Relaxed structures: InAl3N3P

In InAl3N3P, every P atom was replaced by As or Sb. Each began in the structure of InAl3N3P, and the atoms and the lattice relaxed within its symmetry.

InAl3N3P (Pm), relaxed in PBEsol (VASP):
{"group": "Pm", "cell": {"a": 5.578, "b": 3.365, "c": 5.841, "beta": 90.08}, "sites": [["Al", "1a", 0.0263, 0, 0.3642], ["Al", "1b", 0.0277, 0.5, 0.8043], ["Al", "1b", 0.4346, 0.5, 0.1654], ["In", "1a", 0.5266, 0, 0.6675], ["N", "1a", 0.3611, 0, 0.3208], ["N", "1a", 0.9238, 0, 0.67], ["N", "1b", 0.3648, 0.5, 0.8443], ["P", "1b", 0.855, 0.5, 0.1634]]}

InAl3N3P (Pm), relaxed in LDA (GPAW):
{"group": "Pm", "cell": {"a": 5.534, "b": 3.339, "c": 5.799, "beta": 90.13}, "sites": [["Al", "1a", 0.0263, 0, 0.3645], ["Al", "1b", 0.0274, 0.5, 0.8041], ["Al", "1b", 0.4351, 0.5, 0.1655], ["In", "1a", 0.5264, 0, 0.6675], ["N", "1a", 0.3619, 0, 0.322], ["N", "1a", 0.9219, 0, 0.6701], ["N", "1b", 0.3656, 0.5, 0.8432], ["P", "1b", 0.8554, 0.5, 0.1631]]}

InAl3N3As (Pm), relaxed in PBEsol (VASP):
{"group": "Pm", "cell": {"a": 5.66, "b": 3.374, "c": 5.92, "beta": 90.13}, "sites": [["Al", "1a", 0.0327, 0, 0.3723], ["Al", "1b", 0.0332, 0.5, 0.7986], ["Al", "1b", 0.4227, 0.5, 0.1645], ["As", "1b", 0.8501, 0.5, 0.1605], ["In", "1a", 0.5295, 0, 0.6678], ["N", "1a", 0.3602, 0, 0.3225], ["N", "1a", 0.9264, 0, 0.6707], ["N", "1b", 0.3652, 0.5, 0.8432]]}

InAl3N3As (Pm), relaxed in LDA (GPAW):
{"group": "Pm", "cell": {"a": 5.608, "b": 3.35, "c": 5.872, "beta": 90.23}, "sites": [["Al", "1a", 0.0322, 0, 0.372], ["Al", "1b", 0.0323, 0.5, 0.7984], ["Al", "1b", 0.4239, 0.5, 0.1648], ["As", "1b", 0.8509, 0.5, 0.1601], ["In", "1a", 0.5291, 0, 0.668], ["N", "1a", 0.3612, 0, 0.3239], ["N", "1a", 0.9243, 0, 0.6705], ["N", "1b", 0.366, 0.5, 0.8422]]}

InAl3N3Sb (Pm), relaxed in PBEsol (VASP):
{"group": "Pm", "cell": {"a": 6.112, "b": 3.251, "c": 6.222, "beta": 91.12}, "sites": [["Al", "1a", 0.0498, 0, 0.606], ["Al", "1b", 0.0565, 0.5, 0.2052], ["Al", "1b", 0.396, 0.5, 0.8441], ["In", "1a", 0.5289, 0, 0.3353], ["N", "1a", 0.3424, 0, 0.6875], ["N", "1a", 0.9579, 0, 0.3259], ["N", "1b", 0.3611, 0.5, 0.1498], ["Sb", "1b", 0.8274, 0.5, 0.8461]]}

InAl3N3Sb (Pm), relaxed in LDA (GPAW):
{"group": "Pm", "cell": {"a": 6.04, "b": 3.225, "c": 6.167, "beta": 91.04}, "sites": [["Al", "1a", 0.0486, 0, 0.6062], ["Al", "1b", 0.0551, 0.5, 0.2046], ["Al", "1b", 0.3981, 0.5, 0.8441], ["In", "1a", 0.5293, 0, 0.336], ["N", "1a", 0.3436, 0, 0.686], ["N", "1a", 0.9543, 0, 0.3258], ["N", "1b", 0.3622, 0.5, 0.1512], ["Sb", "1b", 0.8287, 0.5, 0.8461]]}
